Crystal record: Ti2Pb3C3Sn2 (R3m)

This crystal was derived from Ge2Si3C3Sn2 (R3m; itself made from SiC by substitution) by replacing Si by Pb, then replacing Ge by Ti.

Method
Our DFT code relaxed the cell in LDA, with our DFT code's soft PAW datasets, plane waves to 420 eV, Gaussian smearing of 0.1 eV. That geometry also served for r2SCAN (our DFT code). A copy was also relaxed with the machine-learned potential SevenNet-l3i5.

Computing times, on virtual CPUs of a shared Intel Xeon (Granite Rapids) server
Method | k-points | One run
LDA (our DFT code) | 10×10×10 | 2.2 min on 12 CPUs
r2SCAN (our DFT code) | 10×10×10 | 3.1 min on 8 CPUs
SevenNet-l3i5 | n/a | under 1 s on 1 CPU
One run is the wall time to compute the 10-atom cell from scratch, at fixed geometry with those k-points, plus any analysis of its bands, orbitals and charges, which differs between methods.

A machine-learned potential finds that this structure, once disturbed, distorts and gains at least 156 meV per atom. The density of states is a broadened average over interpolated bands, and can be 20% or more from the value at the Fermi level itself. The formation energy's elemental references include diamond-cubic C. The spins were started parallel, and another order may lie lower.

Properties
Formation energy (eV/atom): LDA gives 1.028, SevenNet-l3i5 gives 0.982
Spin moment per atom (μB): LDA gives 0.13, r2SCAN gives 0.25
Volume per atom (Å³): LDA gives 19.75, SevenNet-l3i5 gives 21.30
Density of states at E_F (states/eV per atom): LDA gives 0.73, r2SCAN gives 0.44

It has no band gap in LDA, and the states at the Fermi level are mainly Ti d. In VASP, LDA converged to another spin state.

Stability
At 0 K, SevenNet-l3i5 finds it unstable, with imaginary vibration at the zone centre (down to 40i cm⁻¹). In LDA it is unstable against its elements.

Structure
The crystal is trigonal (R3m). Its primitive cell in POSCAR format:
Ti2Pb3C3Sn2
1.0
-3.459 0 0
1.7295 -2.9955 0
1.7295 0.9985 19.0646
C Pb Ti Sn
3 3 2 2
Direct
0.7667 0.3834 0.1501
0.2222 0.6111 0.8333
0.9989 0.9995 0.9984
0.1369 0.0684 0.2053
0.1454 0.5727 0.7181
0.9207 0.9603 0.881
0.2355 0.1178 0.3533
0.7376 0.8688 0.6064
0.6928 0.3464 0.0392
0.6432 0.8216 0.4649